Relaxed structures: MgSiSbAs

In MgSiSbAs, a fraction x of the Mg atoms was replaced by Zn. Every composition used one cell of 8 atoms with 2 of these sites, and the atoms and the lattice relaxed.

MgSiSbAs (I212121), relaxed in HSE06 (our DFT code):
{"group": "I2_12_12_1", "cell": {"a": 6.073, "b": 6.218, "c": 11.25}, "sites": [["As", "4b", 0.25, 0.0436, 0], ["Mg", "4c", 0, 0.25, 0.6085], ["Sb", "4a", 0.2258, 0.5, 0.25], ["Si", "4c", 0, 0.25, 0.1168]]}

MgSiSbAs (I212121), relaxed in PBEsol+U (VASP):
{"group": "I2_12_12_1", "cell": {"a": 6.075, "b": 6.24, "c": 11.173}, "sites": [["As", "4b", 0.25, 0.4563, 0], ["Mg", "4c", 0, 0.25, 0.394], ["Sb", "4a", 0.2289, 0, 0.75], ["Si", "4c", 0, 0.25, 0.8827]]}

MgSiSbAs (I212121), relaxed in r2SCAN+SOC (our DFT code):
{"group": "I2_12_12_1", "cell": {"a": 6.076, "b": 6.215, "c": 11.272}, "sites": [["As", "4b", 0.25, 0.0428, 0], ["Mg", "4c", 0, 0.25, 0.6083], ["Sb", "4a", 0.2269, 0.5, 0.25], ["Si", "4c", 0, 0.25, 0.1166]]}

MgSiSbAs (I212121), relaxed in mBEEF (VASP):
{"group": "I2_12_12_1", "cell": {"a": 6.049, "b": 6.186, "c": 11.333}, "sites": [["As", "4b", 0.25, 0.4577, 0], ["Mg", "4c", 0, 0.25, 0.3903], ["Sb", "4a", 0.2256, 0, 0.75], ["Si", "4c", 0, 0.25, 0.8838]]}

MgSiSbAs (I212121), relaxed in ωB97X (VASP):
{"group": "I2_12_12_1", "cell": {"a": 6.061, "b": 6.182, "c": 11.362}, "sites": [["As", "4b", 0.25, 0.4578, 0], ["Mg", "4c", 0, 0.25, 0.3886], ["Sb", "4a", 0.2243, 0, 0.75], ["Si", "4c", 0, 0.25, 0.8838]]}

MgSiSbAs (I212121), relaxed in LDA (SIESTA):
{"group": "I2_12_12_1", "cell": {"a": 6.052, "b": 6.207, "c": 11.144}, "sites": [["As", "4b", 0.25, 0.0425, 0], ["Mg", "4c", 0, 0.25, 0.6066], ["Sb", "4a", 0.2296, 0.5, 0.25], ["Si", "4c", 0, 0.25, 0.1179]]}

MgZnSi2Sb2As2 (C2), relaxed in PBEsol (our DFT code):
{"group": "C2", "cell": {"a": 8.344, "b": 11.397, "c": 5.884, "beta": 133.86}, "sites": [["As", "4c", 0.2198, 0.6271, 0.4582], ["Mg", "2a", 0, 0.0204, 0], ["Sb", "4c", 0.2451, 0.3698, 0.0037], ["Si", "2a", 0, 0.5063, 0], ["Si", "2b", 0, 0.7416, 0.5], ["Zn", "2b", 0, 0.2378, 0.5]]}

MgZnSi2Sb2As2 (C2), relaxed in r2SCAN (our DFT code):
{"group": "C2", "cell": {"a": 8.392, "b": 11.441, "c": 5.913, "beta": 134.05}, "sites": [["As", "4c", 0.2197, 0.6268, 0.4596], ["Mg", "2a", 0, 0.0183, 0], ["Sb", "4c", 0.2452, 0.3704, 0.0064], ["Si", "2a", 0, 0.5072, 0], ["Si", "2b", 0, 0.7409, 0.5], ["Zn", "2b", 0, 0.239, 0.5]]}

MgZnSi2Sb2As2 (C2), relaxed in PBEsol+U (VASP):
{"group": "C2", "cell": {"a": 8.355, "b": 11.404, "c": 5.891, "beta": 133.89}, "sites": [["As", "4c", 0.2205, 0.6275, 0.4584], ["Mg", "2a", 0, 0.0202, 0], ["Sb", "4c", 0.2442, 0.3696, 0.0017], ["Si", "2a", 0, 0.5065, 0], ["Si", "2b", 0, 0.7417, 0.5], ["Zn", "2b", 0, 0.2374, 0.5]]}

MgZnSi2Sb2As2 (C2), relaxed in r2SCAN+SOC (our DFT code):
{"group": "C2", "cell": {"a": 8.391, "b": 11.444, "c": 5.912, "beta": 134.06}, "sites": [["As", "4c", 0.2198, 0.6269, 0.4597], ["Mg", "2a", 0, 0.0182, 0], ["Sb", "4c", 0.2451, 0.3704, 0.0063], ["Si", "2a", 0, 0.5072, 0], ["Si", "2b", 0, 0.741, 0.5], ["Zn", "2b", 0, 0.2391, 0.5]]}

MgZnSi2Sb2As2 (C2), relaxed in mBEEF (VASP):
{"group": "C2", "cell": {"a": 8.411, "b": 11.453, "c": 5.911, "beta": 134.25}, "sites": [["As", "4c", 0.2185, 0.627, 0.4607], ["Mg", "2a", 0, 0.0165, 0], ["Sb", "4c", 0.2437, 0.3709, 0.0062], ["Si", "2a", 0, 0.508, 0], ["Si", "2b", 0, 0.7416, 0.5], ["Zn", "2b", 0, 0.238, 0.5]]}

MgZnSi2Sb2As2 (C2), relaxed in ωB97X (VASP):
{"group": "C2", "cell": {"a": 8.399, "b": 11.461, "c": 5.915, "beta": 134.24}, "sites": [["As", "4c", 0.2194, 0.6266, 0.4611], ["Mg", "2a", 0, 0.0151, 0], ["Sb", "4c", 0.2455, 0.3711, 0.0108], ["Si", "2a", 0, 0.5078, 0], ["Si", "2b", 0, 0.7405, 0.5], ["Zn", "2b", 0, 0.2411, 0.5]]}

MgZnSi2Sb2As2 (C2), relaxed in LDA (SIESTA):
{"group": "C2", "cell": {"a": 8.331, "b": 11.374, "c": 5.874, "beta": 133.92}, "sites": [["As", "4c", 0.2212, 0.6271, 0.4601], ["Mg", "2a", 0, 0.0196, 0], ["Sb", "4c", 0.2448, 0.3701, 0.0024], ["Si", "2a", 0, 0.5061, 0], ["Si", "2b", 0, 0.7424, 0.5], ["Zn", "2b", 0, 0.2376, 0.5]]}

ZnSiSbAs (I212121), relaxed in HSE06 (our DFT code):
{"group": "I2_12_12_1", "cell": {"a": 5.826, "b": 5.889, "c": 11.45}, "sites": [["As", "4b", 0.25, 0.4814, 0], ["Sb", "4a", 0.2443, 0, 0.75], ["Si", "4c", 0, 0.25, 0.8836], ["Zn", "4c", 0, 0.25, 0.3859]]}

ZnSiSbAs (I212121), relaxed in PBEsol+U (VASP):
{"group": "I2_12_12_1", "cell": {"a": 5.782, "b": 5.838, "c": 11.419}, "sites": [["As", "4b", 0.25, 0.4868, 0], ["Sb", "4a", 0.2486, 0, 0.25], ["Si", "4c", 0, 0.25, 0.8832], ["Zn", "4c", 0, 0.25, 0.3872]]}

ZnSiSbAs (I212121), relaxed in r2SCAN+SOC (our DFT code):
{"group": "I2_12_12_1", "cell": {"a": 5.81, "b": 5.862, "c": 11.455}, "sites": [["As", "4b", 0.25, 0.4845, 0], ["Sb", "4a", 0.2472, 0, 0.75], ["Si", "4c", 0, 0.25, 0.8837], ["Zn", "4c", 0, 0.25, 0.386]]}

ZnSiSbAs (I212121), relaxed in LDA (SIESTA):
{"group": "I2_12_12_1", "cell": {"a": 5.77, "b": 5.834, "c": 11.392}, "sites": [["As", "4b", 0.25, 0.4856, 0], ["Sb", "4a", 0.2485, 0, 0.25], ["Si", "4c", 0, 0.25, 0.8822], ["Zn", "4c", 0, 0.25, 0.3884]]}
